Relaxed structures: Mg3NiAu2

In Mg3NiAu2, a fraction x of the Ni atoms was replaced by Co. Every composition used one cell of 12 atoms with 2 of these sites, and the atoms and the lattice relaxed.

Mg3NiAu2 (P4/mmm), relaxed in r2SCAN (VASP):
{"group": "P4/mmm", "cell": {"a": 3.175, "c": 9.634}, "sites": [["Au", "2h", 0.5, 0.5, 0.179], ["Mg", "1a", 0, 0, 0], ["Mg", "2g", 0, 0, 0.3501], ["Ni", "1d", 0.5, 0.5, 0.5]]}

Mg3NiAu2 (P4/mmm), relaxed in PBEsol (VASP):
{"group": "P4/mmm", "cell": {"a": 3.171, "c": 9.59}, "sites": [["Au", "2h", 0.5, 0.5, 0.1786], ["Mg", "1a", 0, 0, 0], ["Mg", "2g", 0, 0, 0.3498], ["Ni", "1d", 0.5, 0.5, 0.5]]}

Mg6CoNiAu4 (I4/mmm), spin-polarized, relaxed in PBEsol (VASP) (doubtful: it relaxed to a cell whose proportions differ from the given one's by over 8%):
{"group": "I4/mmm", "cell": {"a": 4.411, "c": 19.74}, "sites": [["Au", "4e", 0, 0, 0.1615], ["Au", "4e", 0, 0, 0.3414], ["Co", "2b", 0, 0, 0.5], ["Mg", "4d", 0, 0.5, 0.25], ["Mg", "8g", 0, 0.5, 0.0736], ["Ni", "2a", 0, 0, 0]]}

Mg3CoAu2 (P4/mmm), relaxed in PBEsol (VASP):
{"group": "P4/mmm", "cell": {"a": 3.11, "c": 9.86}, "sites": [["Au", "2h", 0.5, 0.5, 0.1811], ["Co", "1d", 0.5, 0.5, 0.5], ["Mg", "1a", 0, 0, 0], ["Mg", "2g", 0, 0, 0.3548]]}
